Computed properties of Na2YScSe2S2 (P2/m)

Na2YScSe2S2 was derived from Na2YScSe4 (P2/m) by replacing 50% of the Se by S in an ordered pattern.

We optimised the atoms and lattice with plane-wave r2SCAN in our DFT code, keeping the symmetry. For comparison we relaxed it with the hybrid HSE06 (our DFT code) and PBEsol (our DFT code).

Computing times, on virtual CPUs of a shared AMD EPYC server
Method | k-points | One run
r2SCAN (our DFT code) | 4×6×4 | 51 s on 1 CPU
PBEsol (our DFT code) | 4×6×4 | 34 s on 1 CPU
r2SCAN+D3(BJ) (our DFT code) | 4×6×4 | 22 s on 1 CPU
RS-DDH (VASP) | 2×4×2 | not given
HSE06 (our DFT code) | 3×4×3 | 57 s on 1 CPU
One run is the wall time to compute the 8-atom cell from scratch, at fixed geometry with those k-points, plus any analysis of its bands, orbitals and charges, which differs between methods. One run of RS-DDH (VASP) leaves out the run for its permittivity. Semilocal runs correct the energies, forces and stresses of HSE06 (our DFT code) for a coarse k-mesh, and a single run's time leaves them out.

The formation energy's elemental references include the S8 molecule. The HSE06 k-mesh is coarse, which can put its gap about 0.05 eV off.

The crystal is monoclinic, P2/m (No. 10), with a = 6.850 Å, b = 3.954 Å, c = 7.157 Å, β = 109.1°. Its sites are Na 1a (0, 0, 0), 1e (1/2, 1/2, 0); Sc 1g (1/2, 0, 1/2); S 2m (0.253, 0, 0.715); Se 2n (0.266, 1/2, 0.269); Y 1f (0, 1/2, 1/2). Y has 4 S at 2.74 and 2 Se at 2.84 Å; Sc has 2 S at 2.64 and 4 Se at 2.73 Å.

At 0 K, r2SCAN finds no imaginary vibration at the zone centre. Its r2SCAN energy of mixing from Na2YScSe4 and Na2YScS4 in the P2/m structure is +4 meV/atom.

Band gap (eV): r2SCAN gives 2.06, HSE06 gives 2.67, PBEsol gives 1.57
Formation energy (eV/atom): r2SCAN gives −2.003, HSE06 gives −1.930, PBEsol gives −1.740
Volume per atom (Å³): r2SCAN gives 22.89, HSE06 gives 22.95, PBEsol gives 22.34
Mean static permittivity: r2SCAN gives 14.8, PBEsol gives 16.2
Bulk modulus (GPa): HSE06 gives 47, PBEsol gives 47
Harmonic-mean hole mass (m_e): r2SCAN gives 0.49, HSE06 gives 0.46, PBEsol gives 0.44

In r2SCAN the gap is direct; the valence edge is mainly Se p and S p; the conduction edge is mainly Sc d.